Computed properties of Ni2Pd2Pt2Si3 (Amm2)

This crystal was built from Pd4Ge2Si3 (Amm2; itself made from Pd2Si by substitution) by replacing Ge by Pt, then replacing 50% of the Pd by Ni in an ordered pattern.

How was it computed?
The geometry is from PBE (VASP, 450 eV cutoff) under symmetry constraints. Values from the machine-learned potential SevenNet-l3i5 follow a separate relaxation.

Computing times, on virtual CPUs of a shared server
Method | k-points | One run
PBE (VASP) | 10×6×6 | 3.2 min on 2 CPUs
r2SCAN (VASP) | 10×6×6 | 2.7 min on 16 CPUs
SevenNet-l3i5 | n/a | 1 s on 1 CPU
One run is the wall time to compute the 9-atom cell from scratch, at fixed geometry with those k-points, plus any analysis of its bands, orbitals and charges, which differs between methods.

The density of states is a broadened average over interpolated bands, and can be 20% or more from the value at the Fermi level itself. The properties listed below are for a state with no moment on Ni.

Where are the atoms?
data_Ni2Pd2Pt2Si3
_symmetry_space_group_name_H-M 'Amm2'
_symmetry_Int_Tables_number 38
_cell_length_a 3.415
_cell_length_b 11.287
_cell_length_c 6.428
_cell_angle_alpha 90
_cell_angle_beta 90
_cell_angle_gamma 90
loop_
_atom_site_label
_atom_site_fract_x
_atom_site_fract_y
_atom_site_fract_z
Si1 0 0.3334 0.0031
Si2 0.5 0 0.0016
Pt1 0 0.1403 0.1331
Pd1 0 0 0.7381
Pd2 0.5 0 0.3953
Ni1 0.5 0.3105 0.2963

What does the calculation predict?
Property | PBE | SevenNet-l3i5
Formation energy (eV/atom) | −0.593 | −0.608
Volume per atom (Å³) | 13.77 | 13.87
Bulk modulus (GPa) | n/a | 186
Density of states within 0.4 eV of E_F (states/eV per atom) | 0.26 | n/a

It has no band gap in PBE.

What is known of its stability?
At 0 K, SevenNet-l3i5 finds no imaginary vibration in a supercell of 18 atoms. Its PBE energy of mixing from Pd4Pt2Si3 and Ni4Pt2Si3 in the Amm2 structure is +45 meV/atom.